Crystal record: La2PdGa (P4/mmm)

The starting structure is a calculated one from the Alexandria database (agm001136686).

The geometry is from r2SCAN (our DFT code, 500 eV cutoff) under symmetry constraints. Single-point runs followed with the hybrid HSE06 (our DFT code). Values from PBEsol (our DFT code) and the machine-learned potential PET-OMat-S follow a separate relaxation.

Computing times, on virtual CPUs of a shared AMD EPYC server
Method | k-points | One run
r2SCAN (our DFT code) | 10×10×5 | 35 s on 1 CPU
r2SCAN (VASP) | 10×10×5 | not given
PBEsol (our DFT code) | 10×10×5 | 21 s on 1 CPU
TASK (VASP) | 10×10×5 | not given
r2SCAN+SOC (our DFT code) | 10×10×5 | 80 s on 1 CPU
HSE06 (our DFT code) | 10×10×5 | 66 s on 6 CPUs
PET-OMat-S | n/a | under 1 s on 1 CPU
PBEsol+DMFT (w2dynamics) | 10×10×4 | not given
One run is the wall time to compute the 4-atom cell from scratch, at fixed geometry with those k-points, plus any analysis of its bands, orbitals and charges, which differs between methods. DMFT's k-points and times are for primitive cells, which can have fewer atoms, and one run covers its bands and all the iterations of its loop.

The Fermi velocity is from interpolated bands, which at times puts it 10 to 20% too low. HSE06 tends to make a metal's bands too wide and its moments too large, so a GGA is often nearer to measurement. The density of states is a broadened average over interpolated bands, and can be 20% or more from the value at the Fermi level itself.

Property | r2SCAN | HSE06 | PBEsol | PET-OMat-S
Formation energy (eV/atom) | −0.687 | n/a | −0.618 | −0.648
Volume per atom (Å³) | 25.80 | n/a | 24.65 | 25.99
Bulk modulus (GPa) | n/a | n/a | 67 | 58
Density of states at E_F (states/eV per atom) | 0.57 | 0.46 | 0.66 | n/a
Shear modulus (GPa) | n/a | n/a | 19 | 20
Debye temperature from elasticity (K) | n/a | n/a | 180 | 187
Highest phonon at Γ (cm⁻¹) | n/a | n/a | 118 | 113
Mean Fermi velocity (10⁵ m/s) | 4.1 | 5.0 | 3.7 | n/a

It has no band gap in r2SCAN. It has none in HSE06 either. With 13×13×6 k-points in place of 10×10×5, r2SCAN gives a density of states at E_F of 0.62 states/eV per atom. Dynamical mean-field theory (PBEsol+DMFT in w2dynamics; U = 5.1 eV and J = 0.7 eV on Pd d; no 4f states) describes the paramagnet at 600 K. Such results depend on U and J. The paramagnet is a Fermi liquid. It has a mass enhancement of 1.0 and no large unscreened d moment.

At 0 K, PBEsol finds no imaginary vibration at the zone centre.

The crystal is tetragonal (P4/mmm). Its primitive cell in POSCAR format:
La2PdGa
1.0
3.6722 0 0
0 3.6722 0
0 0 7.6525
Ga Pd La
1 1 2
Direct
0.5 0.5 0.5
0.5 0.5 0
0 0 0.2402
0 0 0.7598